Tetragonal Ba4Sn2TiNbO12 from first principles

This crystal was modelled from Ba2HfTiO6 (P4/mmm; itself made from BaTiO3 by substitution) by replacing Hf by Sn, then replacing 50% of the Ti by Nb in an ordered pattern.

PBE: plane-wave DFT (VASP), gave the structure
SevenNet-l3i5: machine-learned potential, relaxed for itself

Computing times, on virtual CPUs of a shared server
Method | k-points | One run
PBE (VASP) | 5×5×5 | 4.2 min on 4 CPUs
r2SCAN (VASP) | 5×5×5 | 4.7 min on 6 CPUs
SevenNet-l3i5 | n/a | 1.3 s on 1 CPU
One run is the wall time to compute the 20-atom cell from scratch, at fixed geometry with those k-points, plus any analysis of its bands, orbitals and charges, which differs between methods.

The density of states is a broadened average over interpolated bands, and can be 20% or more from the value at the Fermi level itself.

Method | Formation energy (eV/atom) | Volume per atom (Å³) | Bulk modulus (GPa) | Density of states within 0.4 eV of E_F (states/eV per atom)
PBE | −2.579 | 14.41 | n/a | 0.11
SevenNet-l3i5 | −2.568 | 14.38 | 129 | n/a

It has no band gap in PBE.

At 0 K, SevenNet-l3i5 finds no imaginary vibration in a supercell of 80 atoms. Its PBE energy of mixing from Ba2SnTiO6 and Ba2SnNbO6 in the P4/mmm structure is −13 meV/atom.

data_Ba4Sn2TiNbO12
_symmetry_space_group_name_H-M 'I4/mmm'
_symmetry_Int_Tables_number 139
_cell_length_a 5.885
_cell_length_b 5.885
_cell_length_c 16.64
_cell_angle_alpha 90
_cell_angle_beta 90
_cell_angle_gamma 90
loop_
_atom_site_label
_atom_site_fract_x
_atom_site_fract_y
_atom_site_fract_z
O1 0.2475 0.2475 0
O2 0 0 0.1195
O3 0 0 0.383
O4 0.25 0.25 0.25
Nb1 0 0 0
Ti1 0 0 0.5
Ba1 0 0.5 0.123
Sn1 0 0 0.252